Hf2Zr4S3 (P-1)

Hf2Zr4S3 was modelled from Zr2S (P-3m1) by replacing 33.3% of the Zr by Hf in an ordered pattern.

Method
Structure relaxed by r2SCAN in a DFT program. Relaxed separately: the hybrid HSE06, PBEsol and the machine-learned potential PET-MAD-S 1.6.

Computing times, on virtual CPUs of a shared AMD EPYC server
Method | k-points | One run
r2SCAN | 7×7×7 | 1.9 min on 2 CPUs
PBEsol | 7×7×7 | 2.4 min on 1 CPU
HSE06 | 7×7×7 | 61 s on 12 CPUs
PET-MAD-S 1.6 | n/a | under 1 s on 1 CPU
One run is the wall time to compute the 9-atom cell from scratch, at fixed geometry with those k-points, plus any analysis of its bands, orbitals and charges, which differs between methods.

The formation energy's elemental references include the S8 molecule. HSE06 tends to make a metal's bands too wide and its moments too large, so a GGA is often nearer to measurement. The density of states is a broadened average over interpolated bands, and can be 20% or more from the value at the Fermi level itself.

Structure
data_Hf2Zr4S3
_symmetry_space_group_name_H-M 'P-1'
_symmetry_Int_Tables_number 2
_cell_length_a 6.054
_cell_length_b 6.054
_cell_length_c 6.653
_cell_angle_alpha 90.01
_cell_angle_beta 117.05
_cell_angle_gamma 119.97
loop_
_atom_site_label
_atom_site_fract_x
_atom_site_fract_y
_atom_site_fract_z
S1 0 0 0
S2 0.3367 0.6727 0.0001
Zr1 0.1425 0.2397 0.7149
Hf1 0.5229 0.0949 0.2876
Zr2 0.1908 0.4302 0.2846

Properties
Property | r2SCAN | HSE06 | PBEsol | PET-MAD-S 1.6
Formation energy (eV/atom) | −1.227 | −1.213 | −1.162 | −1.250
Volume per atom (Å³) | 19.97 | 19.77 | 19.38 | 20.00
Bulk modulus (GPa) | 131 | n/a | 134 | 130
Density of states within 0.4 eV of E_F (states/eV per atom) | 0.37 | 0.28 | 0.49 | n/a
Shear modulus (GPa) | 58 | n/a | 52 | 66
Debye temperature from elasticity (K) | 340 | n/a | 322 | 361

It has no band gap in r2SCAN, and the states at the Fermi level are mainly Zr d and Hf d. It has none in HSE06 either.

Stability
At 0 K, PBEsol finds no imaginary vibration at the zone centre.